Relaxed structures: GaAlNP

A uniaxial stress strained GaAlNP along [0001]. Positive strain is tensile. Indices refer to the conventional cell of the ordered crystal (P3m1). The atoms and the rest of the lattice relaxed, so that the only stress is the imposed one.

GaAlNP (P3m1), +1% uniaxial strain along [0001], relaxed in PBEsol (VASP):
{"group": "P3m1", "cell": {"a": 3.45, "c": 5.866}, "sites": [["Al", "1c", "2/3", "1/3", 0.9587], ["Ga", "1a", 0, 0, 0.5428], ["N", "1a", 0, 0, 0.8809], ["P", "1c", "2/3", "1/3", 0.3676]]}

GaAlNP (P3m1), +2% uniaxial strain along [0001], relaxed in PBEsol (VASP):
{"group": "P3m1", "cell": {"a": 3.443, "c": 5.924}, "sites": [["Al", "1c", "2/3", "1/3", 0.9595], ["Ga", "1a", 0, 0, 0.5433], ["N", "1a", 0, 0, 0.8799], ["P", "1c", "2/3", "1/3", 0.3674]]}

GaAlNP (P3m1), +3% uniaxial strain along [0001], relaxed in PBEsol (VASP):
{"group": "P3m1", "cell": {"a": 3.437, "c": 5.982}, "sites": [["Al", "1c", "2/3", "1/3", 0.96], ["Ga", "1a", 0, 0, 0.5439], ["N", "1a", 0, 0, 0.8789], ["P", "1c", "2/3", "1/3", 0.3672]]}

GaAlNP (P3m1), +3% uniaxial strain along [0001], other dimensions held, relaxed in PBEsol (VASP):
{"group": "P3m1", "cell": {"a": 3.457, "c": 5.982}, "sites": [["Al", "1c", "2/3", "1/3", 0.9598], ["Ga", "1a", 0, 0, 0.5433], ["N", "1a", 0, 0, 0.8789], ["P", "1c", "2/3", "1/3", 0.368]]}
